Crystal record: Ba3Zr3In2N2 (P-4m2)

Ba3Zr3In2N2 was derived from Sr3Zr3In2N2 (P-4m2; itself made from Gd3InN by substitution) by replacing Sr by Ba.

We optimised the atoms and lattice with plane-wave PBEsol in VASP, keeping the symmetry. For comparison we relaxed it with the machine-learned potential PET-MAD-S 1.6.

Computing times, on virtual CPUs of a shared server
Method | k-points | One run
PBEsol (VASP) | 7×7×4 | 3.1 min on 2 CPUs
PET-MAD-S 1.6 | n/a | under 1 s on 1 CPU
One run is the wall time to compute the 10-atom cell from scratch, at fixed geometry with those k-points, plus any analysis of its bands, orbitals and charges, which differs between methods.

A machine-learned potential finds that this structure, once disturbed, distorts and gains at least 124 meV per atom. The density of states is a broadened average over interpolated bands, and can be 20% or more from the value at the Fermi level itself. In a related crystal, the density of states at E_F still moved on a denser k-mesh.

The crystal is tetragonal (P-4m2). Its primitive cell in JSON:
{"lattice_angstrom": [[-4.8699, 0.0, 0.0], [0.0, -4.8699, 0.0], [0.0, 0.0, 10.2137]], "species": ["N", "N", "Ba", "Ba", "Ba", "Zr", "Zr", "Zr", "In", "In"], "fractional": [[0.0, 0.0, 0.7956], [0.0, 0.0, 0.2044], [0.0, 0.5, 0.7277], [0.0, 0.0, 0.5], [0.5, 0.0, 0.2723], [0.0, 0.0, 0.0], [0.5, 0.0, 0.795], [0.0, 0.5, 0.205], [0.5, 0.5, 0.0], [0.5, 0.5, 0.5]]}

Property | Method and value
Formation energy (eV/atom) | PBEsol gives −0.408, PET-MAD-S 1.6 gives −0.497
Volume per atom (Å³) | PBEsol gives 24.22, PET-MAD-S 1.6 gives 25.03
Density of states at E_F (states/eV per atom) | PBEsol gives 0.73

It has no band gap in PBEsol, and the states at the Fermi level are mainly Zr d.

At 0 K, PET-MAD-S 1.6 finds it unstable, with imaginary vibration at the zone centre (down to 319i cm⁻¹).